Relaxed structures: TiSi

The amount of Hf in TiSi was varied, by putting it in place of one Ti atom in cells of 32, 16 and 8 atoms. In each cell the atoms and the lattice relaxed.

TiSi (Cmmm), relaxed in rev-vdW-DF2 (CP2K):
{"group": "Cmmm", "cell": {"a": 3.639, "b": 4.207, "c": 3.796}, "sites": [["Si", "2d", 0, 0, 0.5], ["Ti", "2b", 0, 0.5, 0]]}

Hf substituting for Ti in TiSi (Cmmm), 6.25% Hf, relaxed in r2SCAN (VASP):
{"group": "Fmmm", "cell": {"a": 8.434, "b": 14.592, "c": 15.215}, "sites": [["Hf", "4b", 0, 0, 0.5], ["Si", "16j", 0.25, 0.25, 0.1256], ["Si", "16m", 0, 0.1238, 0.1264], ["Si", "16m", 0, 0.1294, 0.3743], ["Si", "16n", 0.2367, 0, 0.1257], ["Ti", "4a", 0, 0, 0], ["Ti", "8c", 0, 0.25, 0.25], ["Ti", "8h", 0, 0.2497, 0], ["Ti", "8i", 0, 0, 0.2557], ["Ti", "16k", 0.25, 0.1252, 0.25], ["Ti", "16o", 0.2451, 0.1267, 0]]}

Hf substituting for Ti in TiSi (Cmmm), 6.25% Hf, relaxed in PBEsol (VASP):
{"group": "Fmmm", "cell": {"a": 8.324, "b": 14.503, "c": 15.171}, "sites": [["Hf", "4a", 0, 0, 0], ["Si", "16j", 0.25, 0.25, 0.1256], ["Si", "16m", 0, 0.1243, 0.3738], ["Si", "16m", 0, 0.129, 0.126], ["Si", "16n", 0.2395, 0, 0.3742], ["Ti", "4b", 0, 0, 0.5], ["Ti", "8c", 0, 0.25, 0.25], ["Ti", "8h", 0, 0.2498, 0], ["Ti", "8i", 0, 0, 0.2453], ["Ti", "16k", 0.25, 0.1253, 0.25], ["Ti", "16o", 0.2452, 0.1268, 0.5]]}

Hf substituting for Ti in TiSi (Cmmm), 12.5% Hf, relaxed in r2SCAN (VASP):
{"group": "Immm", "cell": {"a": 7.346, "b": 7.626, "c": 8.457}, "sites": [["Hf", "2a", 0, 0, 0], ["Si", "8l", 0, 0.2495, 0.2604], ["Si", "8n", 0.244, 0.2468, 0.5], ["Ti", "2b", 0, 0.5, 0.5], ["Ti", "2c", 0, 0, 0.5], ["Ti", "2d", 0, 0.5, 0], ["Ti", "8m", 0.2466, 0.5, 0.2477]]}

Hf substituting for Ti in TiSi (Cmmm), 12.5% Hf, relaxed in PBEsol (VASP):
{"group": "Immm", "cell": {"a": 7.295, "b": 7.598, "c": 8.364}, "sites": [["Hf", "2a", 0, 0, 0], ["Si", "8l", 0, 0.2499, 0.2584], ["Si", "8n", 0.2445, 0.2465, 0.5], ["Ti", "2b", 0, 0.5, 0.5], ["Ti", "2c", 0, 0, 0.5], ["Ti", "2d", 0, 0.5, 0], ["Ti", "8m", 0.2468, 0.5, 0.2477]]}

Hf substituting for Ti in TiSi (Cmmm), 25% Hf, relaxed in r2SCAN (VASP):
8
Lattice="3.7499 3.7525 0 -3.7499 3.7525 0 3.7499 0 4.3497" pbc="T T T"
Ti 0.023 3.747 0.207
Ti 3.773 3.747 0.207
Si 1.898 1.873 0.472
Si 3.601 1.853 2.382
Ti 1.898 3.958 2.382
Si 3.946 5.606 2.382
Hf 1.898 7.25 2.382
Si 1.898 1.873 4.292

Hf substituting for Ti in TiSi (Cmmm), 25% Hf, relaxed in PBEsol (VASP):
8
Lattice="3.7248 3.758 0 -3.7248 3.758 0 3.7248 0 4.2692" pbc="T T T"
Si -1.839 1.872 0.006
Ti 0.023 3.751 0.203
Ti 3.748 3.751 0.203
Si 1.886 1.872 0.4
Si 3.602 1.857 2.338
Ti 1.886 3.932 2.338
Si 3.894 5.615 2.338
Hf 1.886 7.301 2.338

Hf substituting for Ti in TiSi (Cmmm), 25% Hf, relaxed in LDA (GPAW):
8
Lattice="3.693 3.7421 0 -3.693 3.7421 0 3.693 0 4.2275" pbc="T T T"
Si -1.823 1.864 0.016
Ti 0.023 3.734 0.201
Ti 3.716 3.734 0.201
Si 1.87 1.864 0.387
Si 3.579 1.85 2.315
Ti 1.87 3.908 2.315
Si 3.853 5.592 2.315
Hf 1.87 7.279 2.315

Hf substituting for Ti in TiSi (Cmmm), 25% Hf, relaxed in rev-vdW-DF2 (CP2K):
8
Lattice="3.7422 3.7675 0 -3.7422 3.7675 0 3.7422 0 4.3623" pbc="T T T"
Ti 0.023 3.761 0.208
Ti 3.766 3.761 0.208
Si 1.894 1.88 0.426
Si 3.623 1.86 2.389
Ti 1.894 3.944 2.389
Si 3.908 5.628 2.389
Hf 1.894 7.314 2.389
Si 1.894 1.88 4.351
